Relaxed structures: CdHgZn2Se4

In CdHgZn2Se4, a fraction x of the Zn atoms was replaced by Mg. Every composition used one cell of 16 atoms with 4 of these sites, and the atoms and the lattice relaxed.

CdHgZn2Se4 (Pmm2), relaxed in PBE:
{"group": "Pmm2", "cell": {"a": 4.206, "b": 8.408, "c": 6.038}, "sites": [["Cd", "1c", 0.5, 0, 0.501], ["Hg", "1d", 0.5, 0.5, 0.4993], ["Se", "1a", 0, 0, 0.7722], ["Se", "1b", 0, 0.5, 0.7773], ["Se", "2h", 0.5, 0.2479, 0.225], ["Zn", "2g", 0, 0.2492, 0]]}
